Orthorhombic CsMgAgS2 from first principles

The starting structure is a calculated one, made by putting other elements into a structure from the Materials Project or the Crystallography Open Database and relaxing it with the learned potential PET-OMat.

How was it computed?
HSE06: hybrid DFT (our DFT code), gave the structure
r2SCAN: meta-GGA DFT (our DFT code), relaxed for itself
r2SCAN+D3(BJ)-ATM+SOC: meta-GGA DFT (our DFT code), relaxed for itself

Computing times, on virtual CPUs of a shared AMD EPYC server
Method | k-points | One run
HSE06 (our DFT code) | 4×4×4 | 91 s on 2 CPUs
r2SCAN (our DFT code) | 4×4×4 | 49 s on 1 CPU
TASK (VASP) | 4×4×4 | not given
r2SCAN+D3(BJ)-ATM+SOC (our DFT code) | 4×4×4 | 37 s on 2 CPUs
HISS+SOC (our DFT code) | 3×3×3 | 2.2 min on 4 CPUs
One run is the wall time to compute the 10-atom cell from scratch, at fixed geometry with those k-points, plus any analysis of its bands, orbitals and charges, which differs between methods. Semilocal runs correct the energies, forces and stresses of HISS+SOC (our DFT code) for a coarse k-mesh, and a single run's time leaves them out.

The formation energy's elemental references include the S8 molecule.

Where are the atoms?
The crystal is orthorhombic (Cmme). Its primitive cell in fractional coordinates:
a, b, c = 7.844, 7.844, 6.262 Å; α, β, γ = 90°, 90°, 132.74°
Mg 0.25 0.25 0.5
Mg 0.75 0.75 0.5
S 0.8995 0.1005 0.6987
S 0.1005 0.8995 0.3013
S 0.6005 0.3995 0.6987
S 0.3995 0.6005 0.3013
Ag 0 0 0
Ag 0.5 0.5 0
Cs 0.75 0.25 0.2397
Cs 0.25 0.75 0.7603

What does the calculation predict?
Band gap (eV): HSE06 gives 3.39, r2SCAN gives 2.80, r2SCAN+D3(BJ)-ATM+SOC gives 2.72
Formation energy (eV/atom): HSE06 gives −1.139, r2SCAN gives −1.219, r2SCAN+D3(BJ)-ATM+SOC gives −1.251
Volume per atom (Å³): HSE06 gives 28.30, r2SCAN gives 27.66, r2SCAN+D3(BJ)-ATM+SOC gives 26.97
Harmonic-mean electron mass (m_e): r2SCAN gives 0.460, r2SCAN+D3(BJ)-ATM+SOC gives 0.440

In HSE06 the gap is direct. The machine-learned potential PET-OMAD-S+D3(BJ) disagrees on the volume per atom, giving 24.49 Å³.

What is known of its stability?
At 0 K, HSE06 finds no imaginary vibration at the zone centre.